Crystal record: Ca4Co3F14 (P-62m)

The starting structure is that of Sr4Zn3F14 (P-62m), with Zn replaced by Co, and Sr replaced by Ca.

Method
VASP relaxed the atoms and the lattice in PBE+U, with PBE PAW potentials (F, Ca_pv, Co), a 520 eV cutoff, Gaussian smearing of 0.05 eV, U = 3.32 eV on Co d and 4×4×3 k-points along the computed cell's own vectors. r2SCAN was run once at that geometry, with no U, from the same starting spins. The spins are collinear and spin–orbit coupling is left out, so no moment has an orbital part. An atom's moment is the part within a sphere round it, so the atoms' moments needn't add up to the cell's. In a test, such moments on V to Ni lay typically 0.2 to 0.4 μB from measured ordered moments. In a test, a search of spin orders like the one below ended with antiparallel spins for three in four known antiferromagnets, and with parallel ones for seven in eight ferromagnets.

Computing times, on virtual CPUs of a shared server
Method | k-points | Work | Runs | Total CPU time
PBE+U (VASP) | 4×4×3 | 1 cell of 21 atoms, relaxed | 7 | 1.8 h
r2SCAN (VASP) | 4×4×3 | 1 cell of 21 atoms, fixed geometry | 1 | 76 min
A total includes any relaxation, mostly from another method's geometry, and further runs for band edges, spin states, other properties or references, whose cells and meshes can differ.

The PBE+U formation energy is against the pure elements, each relaxed by the same method but with no U on Co. It includes the fitted corrections of Wang et al. (2021) that the Materials Project uses: −0.462 eV for each F and −1.638 eV for each Co. In a test on known compounds, such values lay typically 0.05 eV per atom from measured enthalpies, and over 0.18 in one case of ten. It doesn't show whether the crystal is stable against other compounds.

Structure
The crystal is hexagonal (P-62m). Its 21-atom cell in POSCAR format:
Ca4Co3F14
1.0
6.4097 0 0
-3.2048 5.5509 0
0 0 7.3107
F Ca Co
14 4 3
Direct
0.2326 0 0
0 0.6177 0.719
0.3823 0.3823 0.719
0.6667 0.3333 0
0.3333 0.6667 0
0.6177 0 0.719
0.7674 0.7674 0
0.7358 0.7358 0.5
0 0.2642 0.5
0.2642 0 0.5
0.6177 0 0.281
0 0.6177 0.281
0.3823 0.3823 0.281
0 0.2326 0
0.3333 0.6667 0.5
0.6667 0.3333 0.5
0 0 0.2803
0 0 0.7197
0.6077 0 0
0.3923 0.3923 0
0 0.6077 0

Spin moments in μB, in the same order of atoms:
PBE+U: 0.02 −0.02 0.02 0.03 0.03 0.02 0.02 0.00 0.00 0.00 0.02 −0.02 0.02 0.03 0.00 0.00 0.00 0.00 2.78 2.78 −2.77
r2SCAN: 0.02 −0.02 0.02 0.04 0.04 0.02 0.02 0.00 0.00 0.00 0.02 −0.02 0.02 0.04 0.00 0.00 0.00 0.00 2.74 2.74 −2.72

Results
Property | Method and value
Net spin moment of the 21-atom cell | PBE+U gives 3.00 μB, r2SCAN gives 3.00 μB
Formation energy | PBE+U gives −3.343 eV/atom
Volume | PBE+U gives 12.39 Å³ per atom

In PBE+U the state given has antiparallel spins that don't cancel, and a gap at the computed k-points. Its spins started with sizes of 4 μB on Co. The crystal was first relaxed from a start with parallel spins, and one other pattern of signs was then tried at that geometry. That lay 27 meV per atom of Co below the first state, so it was relaxed in its turn and is the one given. The first had parallel spins, with a net moment of 9.00 μB for this cell. An order that wasn't tried may lie lower. The relaxation kept the symmetry of the atoms and their starting spins. Any distortions of under 0.02 Å were then averaged out.